Crystal record: NaLiBi2O6 (R3)

NaLiBi2O6 was derived from NaLiNb2O6 (R3; itself made from LiNbO3 by substitution) by replacing Nb by Bi.

Method
We optimised the atoms and lattice with plane-wave PBEsol in VASP, keeping the symmetry. We then ran the hybrid HSE06@PBE (GPAW) and rSCAN (GPAW) on the result. For comparison we relaxed it with the machine-learned potential MACE-MPA-0.

Computing times, on virtual CPUs of a shared server
Method | k-points | One run
PBEsol (VASP) | 6×6×6 | not given
rSCAN (GPAW) | 6×6×6 | 7.6 min on 4 CPUs
HSE06@PBE (GPAW) | 4×4×4 | 7.8 min on 4 CPUs
MACE-MPA-0 | n/a | under 1 s on 1 CPU
One run is the wall time to compute the 10-atom cell from scratch, at fixed geometry with those k-points, plus any analysis of its bands, orbitals and charges, which differs between methods.

Spin-orbit coupling is left out of the properties listed below, though the crystal holds Bi.

Structure
data_NaLiBi2O6
_symmetry_space_group_name_H-M 'R3'
_symmetry_Int_Tables_number 146
_cell_length_a 5.529
_cell_length_b 5.529
_cell_length_c 14.287
_cell_angle_alpha 90
_cell_angle_beta 90
_cell_angle_gamma 120
loop_
_atom_site_label
_atom_site_fract_x
_atom_site_fract_y
_atom_site_fract_z
Li1 0 0 0.711
O1 0.0306 0.4008 0.2711
O2 0.2973 0.3138 0.0997
Na1 0 0 0.2265
Bi1 0 0 0.0049
Bi2 0 0 0.5018

Na has 6 O at 2.23 to 2.48 Å; Li has 6 O at 2.14 to 2.20 Å; Bi has 6 O at 2.09 to 2.17 Å.

Properties
Property | Method and value
Band gap (eV) | PBEsol gives 0.67, HSE06@PBE gives 1.58, rSCAN gives 0.94
Formation energy (eV/atom) | PBEsol gives −1.234, MACE-MPA-0 gives −1.294
Volume per atom (Å³) | PBEsol gives 12.61, MACE-MPA-0 gives 13.06
Bulk modulus (GPa) | MACE-MPA-0 gives 87
Harmonic-mean electron mass (m_e) | PBEsol gives 0.527

In PBEsol the gap is nearly direct; the valence edge is mainly O p; the conduction edge is mainly O p.

Stability
At 0 K, MACE-MPA-0 finds no imaginary vibration in a supercell of 80 atoms.